Tm4Tb2Ni2Ga (Immm)

The starting structure is that of Tm6Ni2Sn (Immm), with the Tm on one of its sites replaced by Tb, and Sn replaced by Ga.

Method
VASP relaxed the atoms and the lattice in PBE, with PBE PAW potentials (Ni_pv, Ga_d, Tb_3, Tm_3), a 520 eV cutoff, Gaussian smearing of 0.1 eV and 4×4×4 k-points along the computed cell's own vectors. The spins are collinear and spin–orbit coupling is left out, so no moment has an orbital part. An atom's moment is the part within a sphere round it, so the atoms' moments needn't add up to the cell's.

Computing times, on virtual CPUs of a shared server
Method | k-points | Work | Runs | Total CPU time
PBE (VASP) | 4×4×4 | 1 cell of 18 atoms, relaxed | 5 | 6.7 h
A total includes any relaxation, mostly from another method's geometry, and further runs for band edges, spin states, other properties or references, whose cells and meshes can differ.

The 4f electrons of Tb are frozen in the core, as in Tb³⁺, so no computed moment includes theirs. By Hund's rules the free ion has 9 μB, from spin and orbit together, and a crystal's field can lower that. The 4f electrons of Tm are frozen in the core, as in Tm³⁺, so no computed moment includes theirs. By Hund's rules the free ion has 7 μB, from spin and orbit together, and a crystal's field can lower that. The PBE formation energy is against the pure elements, each relaxed by the same method, and has no fitted corrections. In a test on known compounds, such values lay typically 0.05 eV per atom from measured enthalpies, and over 0.18 in one case of ten. It doesn't show whether the crystal is stable against other compounds.

Structure
The crystal is orthorhombic, Immm (No. 71), with a = 9.168 Å, b = 9.495 Å, c = 9.867 Å. These and the sites are of the conventional cell, and the computed one has 18 atoms.

Element | Site | Position | Spin moment in PBE, without the 4f electrons of Tb and Tm (μB)
Ni | 4h | 0, 0.1517, 1/2 | 0.00
Ni | 4i | 0, 0, 0.1205 | 0.00
Ga | 2b | 1/2, 0, 0 | 0.00
Ga | 2d | 0, 1/2, 0 | 0.00
Tb | 8l | 0, 0.3034, 0.2618 | 0.00
Tm | 8m | 0.1934, 0, 0.3276 | 0.00
Tm | 8n | 0.2179, 0.1790, 0 | 0.00

Results
Property | Method and value
Net spin moment of the 18-atom cell, without the 4f electrons of Tb and Tm | PBE gives 0.00 μB
Formation energy | PBE gives −0.384 eV/atom
Volume | PBE gives 23.86 Å³ per atom

In PBE the state given has no atom with a moment of 0.1 μB or more, and no gap or one of under 0.1 eV. Its spins started with sizes of 1.5 μB on Ni. The crystal was first relaxed from a start with parallel spins, and two other patterns of signs were then tried at that geometry. Both ended with much the same moments as the first. An order that wasn't tried may lie lower. The relaxation kept the symmetry of the atoms and their starting spins. Any distortions of under 0.02 Å were then averaged out.